Relaxed structures: Ti2WGe6

Films of Ti2WGe6 with (001) faces were cut to different thicknesses. Each has the bulk's composition, and bare surfaces. Indices refer to the conventional cell of the ordered crystal (C222). On the hexagonal axes of the simpler crystal in which Ti and W aren't told apart, (001) is of the type {0001}. The in-plane lattice was held at the bulk's, and all atoms relaxed.

The (001) surface of Ti2WGe6 (C222), 6.7 Å film, relaxed in PBEsol (GPAW):
9
Lattice="4.8633 -0.0007 0 -2.4253 4.2088 0 0 0 17.4583" pbc="T T F"
Ge 3.595 0.763 6.412
Ge -1.157 3.445 6.412
Ti 1.219 2.104 6.574
Ge 1.193 0.687 8.729
W -1.213 2.104 8.729
Ge 1.245 3.521 8.729
Ti 2.432 0 10.884
Ge -0.025 1.48 11.047
Ge 2.463 2.728 11.047

The (001) surface of Ti2WGe6 (C222), 13.4 Å film, relaxed in PBEsol (GPAW):
18
Lattice="4.8633 -0.0007 0 -2.4253 4.2088 0 0 0 24.1508" pbc="T T F"
Ge 3.612 0.791 6.402
Ge -1.174 3.417 6.402
Ti 1.219 2.104 6.546
Ge 1.218 0.68 8.678
Ge 1.22 3.528 8.678
W -1.213 2.104 8.783
Ti 2.432 0 10.935
Ge 0.027 1.374 10.96
Ge 2.411 2.834 10.96
Ge 3.66 0.665 13.191
Ti 1.219 2.104 13.216
Ge -1.222 3.543 13.191
W -1.213 2.104 15.367
Ge 1.199 0.713 15.473
Ge 1.239 3.495 15.473
Ti 2.432 0 17.604
Ge -0.058 1.48 17.749
Ge 2.496 2.729 17.749

The (001) surface of Ti2WGe6 (C222), 20.1 Å film, relaxed in PBEsol (GPAW):
27
Lattice="4.8633 -0.0007 0 -2.4253 4.2088 0 0 0 30.8433" pbc="T T F"
Ge 3.615 0.795 6.397
Ge -1.177 3.413 6.397
Ti 1.219 2.104 6.549
Ge 1.22 0.677 8.675
Ge 1.218 3.531 8.675
W -1.213 2.104 8.784
Ti 2.432 0 10.942
Ge 0.033 1.373 10.95
Ge 2.405 2.835 10.95
Ge 3.671 0.681 13.184
Ti 1.219 2.104 13.199
Ge -1.233 3.527 13.184
Ge 1.228 0.707 15.422
W -1.213 2.104 15.422
Ge 1.21 3.501 15.422
Ti 2.432 0 17.644
Ge 0.008 1.373 17.66
Ge 2.43 2.835 17.66
Ge 3.659 0.659 19.894
Ti 1.219 2.104 19.901
Ge -1.221 3.549 19.894
W -1.213 2.104 22.059
Ge 1.197 0.716 22.168
Ge 1.241 3.492 22.168
Ti 2.432 0 24.295
Ge -0.063 1.48 24.446
Ge 2.501 2.728 24.446
